Crystal record: TlGaSeTe (P3m1)

TlGaSeTe was built from InGaSeTe (P3m1; itself made from InSe by substitution) by replacing In by Tl.

The geometry is from PBE+D3(BJ) (VASP, 500 eV cutoff) under symmetry constraints.

Computing times, on virtual CPUs of a shared server
Method | k-points | One run
PBE+D3(BJ) (VASP) | 10×10×2 | 3.5 min on 2 CPUs
r2SCAN+D3(BJ) (VASP) | 10×10×2 | 23 min on 2 CPUs
HSE06 (VASP) | 6×6×1 | 7.2 min on 12 CPUs
One run is the wall time to compute the 8-atom cell from scratch, at fixed geometry with those k-points, plus any analysis of its bands, orbitals and charges, which differs between methods.

The crystal is trigonal (P3m1). Its primitive cell in POSCAR format:
TlGaSeTe
1.0
2.047 -3.5455 0
-4.0939 0 0
0 0 -16.6177
Ga Se Tl Te
2 2 2 2
Direct
0.3333 0.6667 0.665
0.6667 0.3333 0.1646
0.3333 0.6667 0.4075
0.3333 0.6667 0.1036
0.6667 0.3333 0.3246
0.3333 0.6667 0.8236
0.6667 0.3333 0.9222
0.6667 0.3333 0.5889

Property | PBE+D3(BJ)
Formation energy (eV/atom) | −0.200
Volume per atom (Å³) | 30.15

It has no band gap in PBE+D3(BJ).